Relaxed structures: MoZnO2

In MoZnO2, every Mo atom was replaced by Cr or W. Each began in the structure of MoZnO2, and the atoms and the lattice relaxed within its symmetry.

MoZnO2 (R-3m), unstable to distortion according to a learned potential, relaxed in PBEsol (VASP):
{"group": "R-3m", "cell": {"a": 2.776, "c": 20.745}, "sites": [["Mo", "3b", 0, 0, 0.5], ["O", "6c", 0, 0, 0.1036], ["Zn", "3a", 0, 0, 0]]}

CrZnO2 (R-3m), spin-polarized, unstable to distortion according to a learned potential, relaxed in PBEsol (VASP):
{"group": "R-3m", "cell": {"a": 2.875, "c": 18.813}, "sites": [["Cr", "3b", 0, 0, 0.5], ["O", "6c", 0, 0, 0.1127], ["Zn", "3a", 0, 0, 0]]}

WZnO2 (R-3m), unstable to distortion according to a learned potential, relaxed in PBEsol (VASP):
{"group": "R-3m", "cell": {"a": 2.77, "c": 21.397}, "sites": [["O", "6c", 0, 0, 0.1043], ["W", "3b", 0, 0, 0.5], ["Zn", "3a", 0, 0, 0]]}

CrZnO2 (R-3m), held on the lattice of MoZnO2, spin-polarized, relaxed in r2SCAN (VASP):
{"group": "R-3m", "cell": {"a": 2.796, "c": 20.781}, "sites": [["Cr", "3b", 0, 0, 0.5], ["O", "6c", 0, 0, 0.1152], ["Zn", "3a", 0, 0, 0]]}

CrZnO2 (R-3m), held on the lattice of MoZnO2, spin-polarized, relaxed in PBEsol (VASP):
{"group": "R-3m", "cell": {"a": 2.776, "c": 20.745}, "sites": [["Cr", "3b", 0, 0, 0.5], ["O", "6c", 0, 0, 0.1157], ["Zn", "3a", 0, 0, 0]]}
